Relaxed structures from a DFT study of Mo on Al's site in Al2O3 (R-3c)

They can include metastable forms and reference structures, such as a clean host or a free molecule. Learned potentials proposed many of the starting structures, and made any amorphous part.

A periodic cell (Al75MoO114, charge -4, atomic moments summing to 0.9 μB), relaxed in r2SCAN:
190
Lattice="7.1392 9.6176 4.3319 11.8987 -1.3739 -4.3319 -4.7595 10.9915 -4.3319" pbc="T T T"
O 7.973 8.01 -7.703
O 5.273 9.802 -7.702
O 8.174 11.107 -7.62
Mo 6.992 9.461 -6.516
Al 4.746 11.019 -6.295
Al 9.507 10.986 -6.28
Al 7.122 7.046 -5.953
O 6.21 5.396 -5.487
O 8.791 4.223 -5.404
O 10.985 5.476 -5.412
O 8.867 6.747 -5.378
O 4.069 6.784 -5.412
O 1.646 8.344 -5.413
O 11.205 8.357 -5.403
O 3.768 9.665 -5.428
O 1.619 10.889 -5.41
O 11.208 10.895 -5.433
O 6.305 11.166 -5.44
O 4.001 12.51 -5.428
O 8.816 12.503 -5.405
O 6.217 13.793 -5.393
O 10.992 13.752 -5.398
O 8.792 15.01 -5.402
O 8.801 9.663 -5.313
Al 5.141 8.404 -5.118
Al 7.122 4.123 -4.577
Al 11.886 4.108 -4.567
Al 0.013 8.244 -4.559
Al 2.373 12.354 -4.581
Al 7.152 12.396 -4.562
Al 11.91 12.365 -4.582
Al 9.53 16.487 -4.561
Al 9.58 8.265 -4.512
O 6.484 7.46 -4.297
Al 11.897 1.357 -4.066
Al 9.526 5.502 -4.085
Al -2.357 9.619 -4.111
Al 2.433 9.562 -4.068
Al 11.927 9.63 -4.097
Al 4.762 13.74 -4.095
Al 9.537 13.741 -4.09
Al 11.91 17.85 -4.095
Al 4.741 5.563 -4.05
Al 7.14 9.498 -4.038
O 12.75 16.385 -3.406
O 7.982 0.057 -3.253
O 10.209 1.313 -3.303
O 7.864 2.872 -3.254
O 5.683 4.09 -3.269
O 3.032 5.361 -3.261
O 0.735 9.505 -3.251
O -1.613 11.107 -3.276
O 3.115 11.108 -3.252
O 12.643 11.104 -3.253
O 0.935 12.367 -3.255
O 3.11 13.631 -3.254
O 12.621 13.592 -3.269
O 15.035 15.146 -3.284
O 10.234 17.75 -3.25
O 12.622 2.872 -3.239
O 10.442 4.131 -3.243
O 7.869 5.382 -3.24
O 12.626 5.379 -3.221
O 0.718 6.967 -3.239
O 10.299 6.965 -3.232
O -1.433 8.236 -3.25
O 12.828 8.25 -3.236
O 5.471 9.5 -3.198
O 10.352 9.521 -3.189
O 7.858 11.099 -3.238
O 5.672 12.402 -3.201
O 10.44 12.355 -3.249
O 7.882 13.634 -3.241
O -1.592 13.661 -3.248
O 5.507 15.223 -3.243
O 10.245 15.22 -3.238
O 8.066 16.487 -3.244
O 3.205 8.242 -3.139
O 8.24 8.321 -3.12
O 5.209 6.598 -2.703
Al 7.007 6.939 -2.638
Al 14.288 2.739 -2.401
Al 4.758 2.762 -2.409
Al 9.513 2.76 -2.404
Al -2.418 6.888 -2.413
Al 2.359 6.863 -2.366
Al 11.914 6.872 -2.391
Al 0.008 10.992 -2.413
Al 4.77 10.972 -2.413
Al 9.52 10.972 -2.415
Al 14.278 10.993 -2.409
Al 2.387 15.123 -2.413
Al 7.153 15.117 -2.396
Al 11.944 15.112 -2.417
Al 9.513 19.259 -2.4
Al 4.689 8.199 -1.993
Al 4.749 0.008 -1.919
Al 2.368 4.13 -1.938
Al 11.904 4.129 -1.916
Al 7.142 4.15 -1.915
Al -0.012 8.237 -1.92
Al 9.539 8.227 -1.861
Al 14.271 8.246 -1.94
Al 2.394 12.362 -1.938
Al 7.136 12.355 -1.927
Al 11.89 12.376 -1.928
Al 16.657 12.376 -1.931
Al 0.014 16.492 -1.942
Al 4.765 16.478 -1.928
Al 9.554 16.493 -1.907
O 4.028 1.503 -1.09
O 6.215 2.745 -1.086
O 1.463 2.767 -1.113
O -0.736 4.009 -1.087
O 4.031 4.032 -1.101
O 8.804 4.016 -1.083
O 1.618 5.588 -1.074
O 11.186 5.611 -1.07
O 15.9 5.613 -1.122
O 13.358 6.872 -1.073
O 6.42 8.127 -1.112
O 11.192 8.131 -1.056
O 15.9 8.145 -1.14
O 4.024 9.729 -1.064
O 13.537 9.73 -1.091
O 1.477 10.989 -1.087
O 6.222 10.994 -1.065
O 10.984 11.005 -1.068
O 15.721 11 -1.107
O 13.543 12.24 -1.089
O 4.033 12.252 -1.08
O 8.787 12.257 -1.084
O 1.666 13.836 -1.087
O 6.419 13.85 -1.076
O 11.147 13.85 -1.09
O 3.859 15.083 -1.103
O 8.598 15.118 -1.085
O 1.675 16.353 -1.112
O 6.418 16.371 -1.077
O 4.055 17.954 -1.13
O 6.23 19.231 -1.085
O 8.651 6.865 -1.032
O 1.584 8.129 -1.032
O 8.813 9.746 -1.045
O 6.48 5.519 -0.947
O 3.717 6.906 -0.949
Al 4.768 5.539 -0.292
Al 16.624 9.626 -0.278
Al 2.376 1.396 -0.238
Al 9.53 5.495 -0.231
Al 2.381 9.598 -0.246
Al 7.132 9.594 -0.245
Al 11.9 9.626 -0.233
Al 4.765 13.733 -0.24
Al 9.516 13.74 -0.243
Al 2.401 17.831 -0.167
Al 4.78 2.77 0.238
Al 7.162 6.847 0.175
Al 4.754 10.98 0.23
Al 9.511 10.992 0.244
Al 14.256 11.018 0.237
Al 2.385 15.103 0.232
Al 7.134 15.111 0.248
Al 2.362 6.865 0.283
Al 11.912 6.869 0.252
O 5.487 4.225 1.104
O 3.292 5.484 1.106
O 8.097 5.488 1.098
O 5.492 6.765 1.073
O 10.282 6.756 1.094
O 7.865 8.35 1.074
O 3.086 8.367 1.098
O 12.627 8.359 1.088
O 5.679 9.615 1.076
O 10.443 9.613 1.085
O 3.101 10.892 1.074
O 7.864 10.879 1.084
O 12.608 10.887 1.079
O 5.484 12.47 1.082
O 10.242 12.471 1.082
O 3.304 13.725 1.076
O 8.033 13.723 1.07
O 5.487 14.997 1.087
Al 4.756 8.243 1.922
Al 9.509 8.226 1.924
Al 7.136 12.356 1.936
Al 7.141 9.604 2.42
O 6.211 8.242 3.238
O 8.812 9.52 3.216
O 6.41 11.11 3.237

A periodic cell (Al31MoO48, charge -3), relaxed in r2SCAN:
80
Lattice="-4.7595 -8.2436 0 -9.5189 0 0 -4.7595 -2.7479 -8.6638" pbc="T T T"
Al -14.314 -8.259 -8.436
Al -9.532 -8.249 -8.411
Al -11.884 -4.16 -8.44
Al -6.884 -4.098 -8.006
O -11.389 -10.62 -7.745
O -13.467 -9.571 -7.581
O -8.573 -9.554 -7.585
O -15.937 -8.406 -7.582
O -11.187 -8.255 -7.628
O -13.506 -6.859 -7.585
O -8.769 -6.757 -7.572
O -6.17 -5.732 -7.631
O -10.909 -5.483 -7.594
O -13.445 -4.484 -7.631
O -8.731 -4.212 -7.551
O -11.186 -2.676 -7.584
Al -7.132 -6.958 -6.72
Al -11.852 -6.845 -6.749
Al -9.545 -2.714 -6.734
Mo -4.998 -2.931 -6.532
Al -16.729 -9.672 -6.251
Al -11.914 -9.56 -6.312
Al -14.217 -5.622 -6.287
Al -9.475 -5.483 -6.255
O -15.067 -9.747 -5.397
O -10.392 -9.462 -5.372
O -12.656 -8.117 -5.403
O -7.868 -8.137 -5.402
O -15.2 -6.979 -5.42
O -10.403 -6.83 -5.407
O -12.539 -5.658 -5.426
O -7.802 -5.588 -5.435
O -10.23 -4.032 -5.404
O -8.172 -2.65 -5.42
O -12.697 -2.796 -5.309
Al -6.919 -3.936 -5.082
O -5.223 -4.502 -5.032
Al -14.295 -8.294 -4.555
Al -9.506 -8.208 -4.562
Al -11.857 -4.169 -4.53
Al -11.903 -6.892 -4.105
Al -7.104 -6.836 -4.07
Al -9.507 -2.783 -4.072
Al -4.704 -2.8 -4.084
O -8.804 -6.962 -3.291
O -6.394 -2.876 -3.324
O -4.039 -1.273 -3.255
O -6.207 -8.27 -3.216
O -10.994 -8.216 -3.2
O -13.537 -6.991 -3.239
O -11.158 -5.408 -3.247
O -8.636 -4.129 -3.229
O -3.758 -4.128 -3.163
O -11.124 -2.858 -3.18
O -8.789 -1.271 -3.235
O -6.407 -5.502 -3.107
Al -9.514 -5.49 -2.421
Al -4.742 -5.502 -2.394
Al -7.124 -1.408 -2.433
Al -2.401 -1.371 -2.292
Al -7.129 -4.157 -2.074
Al -14.284 -8.253 -1.891
Al -9.541 -8.24 -1.943
Al -11.892 -4.11 -1.895
O -7.917 -8.284 -1.199
O -7.831 -2.68 -1.152
O -12.628 -8.386 -1.069
O -10.278 -6.769 -1.093
O -5.456 -6.754 -1.072
O -12.8 -5.505 -1.077
O -8.096 -5.484 -1.118
O -10.244 -4.263 -1.083
O -5.468 -4.214 -1.102
O -3.097 -2.647 -1.079
O -5.669 -1.385 -1.09
O -10.428 -1.369 -0.997
Al -7.192 -6.838 -0.357
Al -9.465 -2.802 -0.259
Al -11.928 -6.886 -0.214
Al -4.696 -2.738 -0.244

A periodic cell (Al31MoO48, charge -2, atomic moments summing to 0.9 μB), relaxed in r2SCAN:
80
Lattice="-4.7595 -8.2436 0 -9.5189 0 0 -4.7595 -2.7479 -8.6638" pbc="T T T"
Al -14.277 -8.25 -8.425
Al -9.516 -8.241 -8.434
Al -11.892 -4.124 -8.425
Al -7.141 -4.145 -8.442
O -8.459 -9.444 -7.665
O -13.455 -4.453 -7.671
O -6.65 -2.627 -7.698
O -13.403 -9.599 -7.592
O -11.163 -8.353 -7.595
O -15.885 -8.328 -7.592
O -13.541 -6.822 -7.592
O -8.781 -6.743 -7.595
O -10.962 -5.518 -7.595
O -6.227 -5.519 -7.604
O -8.806 -4.243 -7.597
O -11.149 -2.641 -7.601
Al -11.909 -6.886 -6.744
Al -7.127 -6.885 -6.745
Al -9.509 -2.737 -6.748
Mo -4.796 -2.743 -6.616
Al -11.843 -9.661 -6.272
Al -16.679 -9.631 -6.281
Al -14.278 -5.467 -6.294
Al -9.517 -5.497 -6.274
O -14.987 -9.729 -5.423
O -12.637 -8.127 -5.424
O -7.865 -8.124 -5.415
O -15.2 -6.896 -5.427
O -10.441 -6.838 -5.411
O -12.616 -5.617 -5.418
O -7.885 -5.628 -5.415
O -10.221 -4.024 -5.415
O -8.065 -2.764 -5.416
O -12.597 -2.71 -5.272
O -10.408 -9.528 -5.21
O -5.551 -4.253 -5.241
Al -14.271 -8.248 -4.593
Al -9.508 -8.189 -4.551
Al -11.865 -4.146 -4.562
Al -7.168 -4.146 -4.555
Al -4.764 -2.734 -4.166
Al -11.908 -6.879 -4.105
Al -7.119 -6.878 -4.105
Al -9.515 -2.74 -4.107
O -6.21 -8.255 -3.257
O -13.555 -6.981 -3.255
O -8.787 -6.967 -3.265
O -11.159 -5.385 -3.265
O -8.603 -4.134 -3.263
O -8.782 -1.259 -3.257
O -10.999 -8.186 -3.177
O -6.439 -5.431 -3.191
O -3.824 -4.111 -3.248
O -11.117 -2.866 -3.2
O -6.408 -2.878 -3.247
O -4.038 -1.255 -3.247
Al -9.518 -5.498 -2.409
Al -4.748 -5.488 -2.423
Al -7.134 -1.387 -2.419
Al -2.389 -1.373 -2.423
Al -9.539 -8.251 -1.938
Al -14.277 -8.247 -1.906
Al -11.892 -4.106 -1.943
Al -7.124 -4.139 -1.94
O -7.899 -8.354 -1.153
O -12.625 -8.365 -1.082
O -10.244 -6.752 -1.095
O -5.485 -6.758 -1.086
O -12.801 -5.476 -1.14
O -8.066 -5.501 -1.098
O -10.24 -4.242 -1.1
O -5.479 -4.236 -1.089
O -7.856 -2.669 -1.145
O -3.116 -2.638 -1.092
O -10.444 -1.384 -1.091
O -5.682 -1.386 -1.089
Al -7.17 -6.889 -0.261
Al -11.894 -6.847 -0.257
Al -9.489 -2.771 -0.259
Al -4.761 -2.751 -0.243

A periodic cell (Al75MoO114, charge -2, atomic moments summing to 0.9 μB), relaxed in r2SCAN:
190
Lattice="7.1392 9.6176 4.3319 11.8987 -1.3739 -4.3319 -4.7595 10.9915 -4.3319" pbc="T T T"
O 7.957 7.91 -7.659
O 5.245 9.739 -7.684
O 8.197 11.165 -7.643
Mo 7.098 9.621 -6.6
Al 7.132 6.906 -6.279
Al 4.823 10.943 -6.254
Al 9.495 10.98 -6.267
O 8.792 4.218 -5.406
O 6.206 5.461 -5.424
O 10.981 5.487 -5.416
O 4.002 6.736 -5.398
O 8.803 6.742 -5.41
O 11.197 8.339 -5.4
O 1.641 8.35 -5.417
O 3.817 9.603 -5.406
O 1.638 10.88 -5.407
O 11.195 10.885 -5.42
O 4.016 12.491 -5.421
O 8.8 12.502 -5.403
O 10.987 13.748 -5.405
O 6.216 13.781 -5.394
O 8.791 15.011 -5.417
O 8.798 9.664 -5.254
O 6.349 8.124 -5.222
O 6.265 11.077 -5.191
Al 7.135 4.122 -4.579
Al 11.895 4.12 -4.57
Al -0.001 8.241 -4.571
Al 2.388 12.362 -4.582
Al 11.897 12.359 -4.576
Al 9.513 16.486 -4.571
Al 4.727 8.222 -4.54
Al 9.544 8.225 -4.544
Al 7.154 12.426 -4.529
Al 11.895 1.375 -4.083
Al 4.763 5.49 -4.091
Al 9.511 5.489 -4.097
Al -2.378 9.622 -4.079
Al 2.377 9.621 -4.098
Al 7.129 9.639 -4.138
Al 11.897 9.619 -4.092
Al 4.755 13.735 -4.089
Al 9.532 13.74 -4.094
Al 11.894 17.836 -4.098
O 7.861 2.87 -3.251
O 12.625 2.887 -3.253
O 12.625 5.393 -3.25
O -1.432 8.228 -3.254
O -1.625 11.104 -3.257
O 0.937 12.362 -3.252
O 12.618 13.609 -3.252
O 12.805 16.455 -3.262
O 10.22 17.729 -3.257
O 7.988 0.04 -3.247
O 10.243 1.268 -3.25
O 5.678 4.114 -3.248
O 10.433 4.121 -3.247
O 3.103 5.38 -3.247
O 7.859 5.39 -3.249
O 5.443 6.936 -3.173
O 0.736 6.973 -3.249
O 10.25 6.968 -3.243
O 3.286 8.242 -3.241
O 12.82 8.238 -3.25
O 8.073 8.251 -3.219
O 0.735 9.505 -3.247
O 5.479 9.492 -3.217
O 10.296 9.491 -3.184
O 3.117 11.103 -3.248
O 7.865 11.12 -3.208
O 12.631 11.099 -3.248
O 5.666 12.434 -3.158
O 10.439 12.356 -3.246
O 3.105 13.63 -3.248
O 7.881 13.646 -3.237
O -1.581 13.665 -3.241
O 15.004 15.133 -3.245
O 5.489 15.229 -3.247
O 10.246 15.217 -3.245
O 8.049 16.482 -3.25
Al 4.754 2.749 -2.403
Al 9.514 2.73 -2.398
Al 14.28 2.737 -2.41
Al -2.396 6.872 -2.412
Al 2.379 6.867 -2.403
Al 7.131 6.882 -2.415
Al 11.894 6.869 -2.403
Al -0.001 10.995 -2.402
Al 4.772 10.994 -2.41
Al 9.513 10.98 -2.405
Al 14.275 10.982 -2.404
Al 2.385 15.112 -2.405
Al 7.137 15.114 -2.399
Al 11.905 15.106 -2.399
Al 9.531 19.244 -2.416
Al 4.756 -0.002 -1.923
Al 2.384 4.13 -1.934
Al 7.138 4.126 -1.929
Al 11.897 4.127 -1.929
Al -0.001 8.237 -1.929
Al 4.764 8.242 -1.913
Al 9.512 8.248 -1.915
Al 14.26 8.241 -1.94
Al 2.385 12.36 -1.93
Al 7.134 12.36 -1.906
Al 11.893 12.359 -1.928
Al 16.657 12.36 -1.923
Al 0.003 16.486 -1.926
Al 4.765 16.473 -1.938
Al 9.514 16.486 -1.928
O 4.034 1.492 -1.087
O 6.218 2.75 -1.083
O 1.47 2.773 -1.125
O -0.732 4.014 -1.083
O 4.038 4.021 -1.092
O 8.783 4.018 -1.083
O 1.649 5.609 -1.084
O 6.415 5.604 -1.073
O 11.168 5.609 -1.087
O 15.918 5.598 -1.088
O 3.827 6.87 -1.07
O 8.598 6.868 -1.076
O 13.347 6.866 -1.086
O 1.648 8.128 -1.087
O 6.411 8.13 -1.065
O 11.167 8.125 -1.072
O 15.889 8.125 -1.145
O 4.027 9.725 -1.075
O 8.789 9.73 -1.062
O 13.529 9.728 -1.095
O 1.467 10.988 -1.085
O 6.215 10.987 -1.062
O 10.973 10.994 -1.072
O 15.724 10.989 -1.089
O 4.024 12.247 -1.069
O 13.543 12.248 -1.082
O 8.787 12.257 -1.068
O 1.653 13.844 -1.083
O 11.161 13.837 -1.083
O 6.418 13.857 -1.064
O 3.844 15.094 -1.094
O 8.595 15.114 -1.083
O 1.656 16.362 -1.091
O 6.413 16.371 -1.084
O 4.049 17.941 -1.135
O 6.222 19.23 -1.084
Al 2.383 1.401 -0.24
Al 4.761 5.498 -0.24
Al 9.52 5.494 -0.244
Al 2.377 9.612 -0.246
Al 7.138 9.615 -0.218
Al 11.892 9.615 -0.237
Al 16.617 9.597 -0.245
Al 4.761 13.733 -0.237
Al 9.515 13.74 -0.24
Al 2.408 17.834 -0.246
Al 4.78 2.752 0.243
Al 2.376 6.864 0.24
Al 7.14 6.867 0.242
Al 11.898 6.869 0.24
Al 4.756 10.987 0.245
Al 9.516 10.992 0.248
Al 14.259 11.002 0.245
Al 2.375 15.086 0.242
Al 7.136 15.112 0.244
O 5.501 4.24 1.081
O 3.302 5.495 1.084
O 8.062 5.488 1.074
O 5.484 6.759 1.084
O 10.253 6.755 1.071
O 3.099 8.346 1.068
O 7.865 8.352 1.09
O 12.624 8.354 1.084
O 5.68 9.617 1.089
O 10.436 9.612 1.089
O 3.099 10.878 1.074
O 7.868 10.876 1.093
O 12.609 10.885 1.082
O 5.491 12.473 1.088
O 10.25 12.479 1.08
O 3.302 13.718 1.081
O 8.058 13.744 1.077
O 5.487 14.997 1.087
Al 4.748 8.249 1.927
Al 9.514 8.231 1.935
Al 7.146 12.363 1.936
Al 7.135 9.613 2.452
O 6.207 8.224 3.244
O 8.8 9.502 3.253
O 6.403 11.111 3.251

A periodic cell (Al31MoO48, charge -5), relaxed in r2SCAN:
80
Lattice="-4.7595 -8.2436 0 -9.5189 0 0 -4.7595 -2.7479 -8.6638" pbc="T T T"
Al -9.542 -8.216 -8.477
Al -14.284 -8.297 -8.356
Al -7.138 -4.103 -8.448
Al -12.084 -3.909 -7.928
O -8.563 -9.458 -7.753
O -13.67 -4.641 -7.808
O -10.919 -2.584 -7.756
O -6.346 -5.589 -7.661
O -13.304 -9.623 -7.615
O -15.934 -8.363 -7.569
O -11.155 -8.329 -7.604
O -8.858 -6.734 -7.609
O -11.035 -5.461 -7.568
O -8.797 -4.246 -7.601
O -6.497 -2.612 -7.59
O -13.544 -6.966 -7.458
Al -7.198 -6.935 -6.778
Al -11.923 -6.906 -6.718
Al -9.451 -2.716 -6.744
Mo -4.452 -2.87 -6.572
Al -14.353 -5.588 -6.398
Al -11.85 -9.648 -6.282
Al -9.55 -5.478 -6.28
Al -16.705 -9.736 -5.995
O -14.841 -9.63 -5.571
O -10.267 -4.001 -5.458
O -8.053 -2.768 -5.451
O -10.315 -9.602 -5.363
O -12.566 -8.165 -5.381
O -7.897 -8.117 -5.398
O -15.234 -6.92 -5.419
O -10.435 -6.839 -5.41
O -12.66 -5.701 -5.411
O -7.927 -5.656 -5.434
O -5.664 -4.286 -5.433
Al -12.256 -3.901 -5.089
Al -14.221 -8.247 -4.6
Al -7.215 -4.147 -4.613
Al -9.55 -8.222 -4.539
O -11.682 -2.347 -4.274
Al -7.135 -6.886 -4.121
Al -11.881 -6.799 -4.075
Al -4.802 -2.745 -4.135
Al -9.739 -2.77 -4.039
O -6.212 -8.239 -3.263
O -13.551 -6.96 -3.256
O -8.784 -6.989 -3.262
O -8.613 -4.209 -3.33
O -6.432 -2.887 -3.306
O -8.796 -1.229 -3.267
O -11.017 -8.204 -3.215
O -11.13 -5.401 -3.192
O -6.422 -5.425 -3.243
O -3.834 -4.103 -3.244
O -4.11 -1.229 -3.245
Al -2.366 -1.49 -2.583
Al -9.516 -5.543 -2.369
Al -4.747 -5.463 -2.437
O -10.609 -2.871 -2.448
Al -7.161 -1.402 -2.321
Al -11.845 -4.162 -1.971
Al -7.158 -4.167 -1.996
Al -9.539 -8.283 -1.917
Al -14.28 -8.202 -1.917
O -7.949 -2.744 -1.28
O -5.676 -1.427 -1.177
O -12.643 -8.368 -1.05
O -7.911 -8.352 -1.103
O -10.233 -6.804 -1.102
O -5.508 -6.711 -1.134
O -12.819 -5.468 -1.143
O -8.025 -5.541 -1.117
O -5.515 -4.213 -1.11
O -3.146 -2.638 -1.129
O -10.467 -1.147 -0.965
O -10.223 -4.441 -0.94
Al -9.633 -2.736 -0.629
Al -4.814 -2.702 -0.271
Al -7.136 -6.906 -0.249
Al -11.886 -6.847 -0.193

A periodic cell (Al31MoO48, charge +3), relaxed in HSE06:
80
Lattice="-4.7595 -8.2436 0 -9.5189 0 0 -4.7595 -2.7479 -8.6638" pbc="T T T"
Al -9.577 -8.169 -8.489
Al -7.172 -4.213 -8.488
Al -11.8 -4.109 -8.488
Al -14.276 -8.245 -8.426
O -13.332 -9.63 -7.587
O -8.68 -9.622 -7.567
O -15.947 -8.368 -7.588
O -11.184 -8.383 -7.573
O -8.804 -6.763 -7.595
O -13.55 -6.733 -7.588
O -10.97 -5.482 -7.595
O -6.181 -5.497 -7.574
O -13.505 -4.158 -7.565
O -8.775 -4.244 -7.594
O -6.363 -2.703 -7.569
O -11.184 -2.607 -7.574
Al -7.17 -6.871 -6.746
Al -11.88 -6.842 -6.746
Al -9.5 -2.778 -6.746
Mo -4.755 -2.75 -6.735
Al -9.517 -5.497 -6.255
Al -16.523 -9.568 -6.219
Al -12.005 -9.53 -6.218
Al -14.299 -5.637 -6.218
O -14.947 -9.734 -5.401
O -10.283 -9.741 -5.402
O -7.883 -8.162 -5.439
O -12.653 -8.085 -5.402
O -15.228 -6.92 -5.401
O -10.449 -6.87 -5.425
O -12.64 -5.582 -5.438
O -7.861 -5.62 -5.425
O -10.24 -4.003 -5.426
O -5.462 -4.041 -5.408
O -8.026 -2.751 -5.44
O -12.805 -2.712 -5.408
Al -9.506 -8.198 -4.551
Al -11.862 -4.155 -4.55
Al -7.182 -4.138 -4.55
Al -14.276 -8.245 -4.524
Al -11.9 -6.873 -4.083
Al -7.132 -6.873 -4.082
Al -9.517 -2.745 -4.082
Al -4.759 -2.748 -3.922
O -10.965 -8.247 -3.259
O -8.776 -6.984 -3.252
O -11.175 -5.393 -3.252
O -6.412 -5.376 -3.26
O -8.599 -4.113 -3.252
O -3.834 -4.136 -3.251
O -11.172 -2.867 -3.259
O -6.212 -8.248 -3.238
O -13.55 -6.983 -3.238
O -6.421 -2.857 -3.248
O -8.787 -1.259 -3.238
O -4.016 -1.254 -3.249
Al -9.517 -5.498 -2.429
Al -4.77 -5.513 -2.426
Al -7.144 -1.357 -2.426
Al -2.357 -1.379 -2.425
Al -14.276 -8.244 -1.914
Al -9.495 -8.244 -1.927
Al -11.906 -4.143 -1.927
Al -7.15 -4.104 -1.927
O -7.842 -8.368 -1.068
O -12.62 -8.339 -1.057
O -10.208 -6.763 -1.093
O -5.505 -6.765 -1.058
O -12.838 -5.513 -1.068
O -8.076 -5.463 -1.092
O -10.266 -4.268 -1.092
O -5.497 -4.223 -1.102
O -3.111 -2.656 -1.101
O -7.871 -2.614 -1.067
O -10.425 -1.388 -1.057
O -5.663 -1.372 -1.102
Al -11.829 -6.853 -0.312
Al -7.186 -6.823 -0.31
Al -9.535 -2.818 -0.312
Al -4.757 -2.749 -0.248

A periodic cell (Al31MoO48, charge +2, net moment 1 μB), relaxed in HSE06:
80
Lattice="-4.7595 -8.2436 0 -9.5189 0 0 -4.7595 -2.7479 -8.6638" pbc="T T T"
Al -9.555 -8.195 -8.469
Al -7.168 -4.169 -8.46
Al -11.805 -4.114 -8.494
Al -14.273 -8.247 -8.428
O -13.358 -9.62 -7.584
O -8.608 -9.555 -7.582
O -11.18 -8.367 -7.576
O -15.927 -8.348 -7.588
O -8.8 -6.754 -7.594
O -13.553 -6.735 -7.585
O -10.976 -5.486 -7.595
O -6.187 -5.488 -7.57
O -13.51 -4.193 -7.607
O -8.791 -4.24 -7.592
O -11.182 -2.618 -7.583
O -6.445 -2.648 -7.61
Al -11.885 -6.854 -6.749
Al -7.166 -6.866 -6.747
Al -9.514 -2.767 -6.745
Mo -4.729 -2.776 -6.742
Al -11.981 -9.568 -6.253
Al -9.521 -5.496 -6.26
Al -16.567 -9.564 -6.248
Al -14.305 -5.623 -6.212
O -14.975 -9.734 -5.409
O -10.274 -9.749 -5.408
O -12.645 -8.107 -5.412
O -7.881 -8.144 -5.428
O -15.226 -6.916 -5.4
O -10.45 -6.872 -5.425
O -12.641 -5.588 -5.436
O -7.869 -5.618 -5.424
O -5.486 -4.061 -5.382
O -10.248 -4.008 -5.424
O -8.048 -2.751 -5.427
O -12.785 -2.705 -5.395
Al -9.511 -8.214 -4.559
Al -11.87 -4.148 -4.551
Al -7.18 -4.139 -4.557
Al -14.277 -8.255 -4.541
Al -11.901 -6.877 -4.091
Al -7.138 -6.878 -4.083
Al -9.521 -2.749 -4.089
Al -4.763 -2.761 -3.96
O -10.971 -8.252 -3.263
O -8.786 -6.987 -3.254
O -11.174 -5.394 -3.257
O -6.416 -5.386 -3.252
O -8.601 -4.121 -3.251
O -11.171 -2.868 -3.252
O -4.025 -1.263 -3.255
O -6.214 -8.252 -3.242
O -13.55 -6.986 -3.249
O -3.832 -4.135 -3.247
O -6.422 -2.864 -3.248
O -8.791 -1.264 -3.245
Al -9.519 -5.503 -2.422
Al -4.766 -5.515 -2.418
Al -7.147 -1.368 -2.43
Al -2.367 -1.378 -2.417
Al -14.277 -8.246 -1.921
Al -9.506 -8.243 -1.93
Al -11.903 -4.136 -1.927
Al -7.146 -4.121 -1.924
O -7.86 -8.368 -1.088
O -12.619 -8.348 -1.072
O -10.229 -6.763 -1.094
O -5.492 -6.764 -1.074
O -12.828 -5.502 -1.085
O -8.069 -5.485 -1.085
O -10.258 -4.261 -1.094
O -5.492 -4.23 -1.096
O -7.869 -2.626 -1.079
O -3.105 -2.648 -1.091
O -10.428 -1.385 -1.066
O -5.665 -1.38 -1.106
Al -7.161 -6.856 -0.279
Al -11.859 -6.85 -0.286
Al -9.534 -2.805 -0.302
Al -4.751 -2.755 -0.247

A periodic cell (Al31MoO48, charge +1, net moment 2 μB), relaxed in HSE06:
80
Lattice="-4.7595 -8.2436 0 -9.5189 0 0 -4.7595 -2.7479 -8.6638" pbc="T T T"
Al -9.533 -8.202 -8.454
Al -7.167 -4.166 -8.456
Al -11.844 -4.127 -8.459
Al -14.276 -8.245 -8.425
O -13.367 -9.614 -7.579
O -8.549 -9.529 -7.629
O -11.168 -8.37 -7.574
O -15.912 -8.341 -7.58
O -13.542 -6.775 -7.58
O -8.787 -6.748 -7.59
O -10.964 -5.502 -7.591
O -6.199 -5.491 -7.575
O -13.48 -4.309 -7.621
O -8.795 -4.239 -7.589
O -6.499 -2.652 -7.618
O -11.176 -2.627 -7.577
Mo -4.761 -2.755 -6.751
Al -11.884 -6.864 -6.744
Al -7.147 -6.864 -6.743
Al -9.517 -2.761 -6.744
Al -16.594 -9.577 -6.257
Al -14.275 -5.573 -6.25
Al -9.517 -5.497 -6.26
Al -11.964 -9.578 -6.247
O -14.986 -9.731 -5.408
O -10.291 -9.71 -5.369
O -12.638 -8.114 -5.406
O -7.871 -8.138 -5.42
O -15.209 -6.89 -5.407
O -10.442 -6.869 -5.419
O -12.626 -5.604 -5.42
O -7.866 -5.614 -5.418
O -5.483 -4.068 -5.367
O -10.245 -4.01 -5.42
O -8.054 -2.751 -5.421
O -12.786 -2.72 -5.377
Al -14.278 -8.245 -4.554
Al -9.512 -8.216 -4.558
Al -11.876 -4.141 -4.557
Al -7.166 -4.135 -4.557
Al -11.899 -6.872 -4.088
Al -7.135 -6.872 -4.088
Al -9.518 -2.747 -4.089
Al -4.762 -2.75 -3.989
O -8.786 -6.98 -3.252
O -11.167 -5.385 -3.254
O -8.598 -4.123 -3.254
O -10.975 -8.241 -3.245
O -6.213 -8.246 -3.246
O -13.549 -6.983 -3.247
O -6.413 -5.387 -3.242
O -3.831 -4.125 -3.245
O -11.165 -2.861 -3.246
O -6.416 -2.864 -3.243
O -8.79 -1.26 -3.248
O -4.028 -1.257 -3.245
Al -9.517 -5.497 -2.413
Al -4.756 -5.506 -2.413
Al -7.146 -1.372 -2.414
Al -2.37 -1.37 -2.413
Al -14.276 -8.245 -1.924
Al -9.518 -8.241 -1.925
Al -11.892 -4.124 -1.926
Al -7.14 -4.126 -1.925
O -12.624 -8.355 -1.076
O -7.869 -8.362 -1.095
O -10.239 -6.758 -1.088
O -5.489 -6.765 -1.072
O -12.819 -5.489 -1.1
O -8.065 -5.493 -1.087
O -10.245 -4.243 -1.088
O -5.487 -4.233 -1.089
O -7.859 -2.642 -1.098
O -3.109 -2.642 -1.09
O -10.434 -1.377 -1.072
O -5.673 -1.377 -1.091
Al -11.88 -6.853 -0.268
Al -7.161 -6.862 -0.266
Al -9.508 -2.775 -0.267
Al -4.757 -2.751 -0.242
